Relaxed structures: Ru

One point defect at a time was put into pure Ru: O interstitial; N interstitial. The perfect cell has 27 atoms. Its lattice was held, and the atoms relaxed.

A neutral O interstitial in Ru (Fm-3m), 27-atom cell, relaxed in PBE (Quantum ESPRESSO):
{"group": "Fm-3m", "cell": {"a": 11.427}, "sites": [["O", "4b", 0, 0, 0.5], ["Ru", "4a", 0, 0, 0], ["Ru", "24e", 0, 0, 0.3205], ["Ru", "32f", 0.1679, 0.1679, 0.3321], ["Ru", "48h", 0, 0.1678, 0.1678]]}

A neutral N interstitial in Ru (Fm-3m), 27-atom cell, relaxed in PBE (Quantum ESPRESSO):
{"group": "Fm-3m", "cell": {"a": 11.427}, "sites": [["N", "4b", 0, 0, 0.5], ["Ru", "4a", 0, 0, 0], ["Ru", "24e", 0, 0, 0.3243], ["Ru", "32f", 0.1682, 0.1682, 0.3318], ["Ru", "48h", 0, 0.1673, 0.1673]]}
